Computed properties of Sn2SSeTe2 (P2)

This crystal was built from Sn2SSeTe2 (C2; itself made from SnS2 by substitution) by rearranging the S and Se atoms into a pattern of space group P2.

Method
VASP relaxed the cell in PBEsol, with PBE PAW potentials (S, Se, Sn_d, Te), a 500 eV cutoff, Gaussian smearing of 0.02 eV. That geometry also served for the hybrid HSE06 (VASP) and PBEsol+SOC (GPAW).

Computing times, on virtual CPUs of a shared Intel Xeon server
Method | k-points | One run
PBEsol (VASP) | 5×4×2 | not given
PBEsol+SOC (GPAW) | 5×4×2 | 3.7 min on 4 CPUs
r2SCAN (VASP) | 5×4×2 | not given
HLE17 (VASP) | 5×4×2 | not given
B1WC (VASP) | 3×2×1 | not given
HSE06 (VASP) | 3×2×1 | not given
One run is the wall time to compute the 12-atom cell from scratch, at fixed geometry with those k-points, plus any analysis of its bands, orbitals and charges, which differs between methods.

The formation energy's elemental references include the S8 molecule. Optical values are for the mean permittivity over polarisations, from direct transitions, broadened by 0.1 eV or more, and lack excitons, local fields and phonons. They have a k-mesh of their own (8×6×4), which can leave them a few per cent off. For HSE06 they come from the transitions of PBEsol, all moved by the difference between the direct gaps, which can jump by a few tenths of an eV where that gap changes its k-point or its bands. The onset of absorption is not the band gap. In tests on known crystals, it was typically 23% too low in PBEsol and 8% too low in r2SCAN, but 9% too high with the hybrid HSE06.

Structure
The crystal is monoclinic (P2). Its primitive cell in POSCAR format:
Sn2SSeTe2
1.0
-2.5511 0 3.999
0 -6.3 0
10.5598 0 6.1658
S Se Sn Te
2 2 4 4
Direct
0.5 0.6488 0.5
0 0.1725 0.5
0 0.1799 0
0.5 0.6635 0
0.2276 0.9083 0.1338
0.7336 0.3999 0.6264
0.2664 0.3999 0.3736
0.7724 0.9083 0.8662
0.599 0.0537 0.3038
0.0989 0.5558 0.7964
0.401 0.0537 0.6962
0.9011 0.5558 0.2036

Properties
Property | PBEsol | HSE06 | PBEsol+SOC
Band gap (eV) | 0.52 | 1.14 | 0.35
Formation energy (eV/atom) | −0.176 | n/a | n/a
Volume per atom (Å³) | 30.43 | n/a | n/a
Onset of strong absorption (10 per μm), in eV | 0.98 | 1.47 | n/a
Reflectance at 589 nm (%) | 52.5 | 55.0 | n/a
Refractive index at 589 nm | 2.94 | 4.71 | n/a

In PBEsol the gap is indirect; the conduction edge is mainly Te p and Sn s. The machine-learned potential PET-OMat-S has no result, as it relaxes the parent to another structure.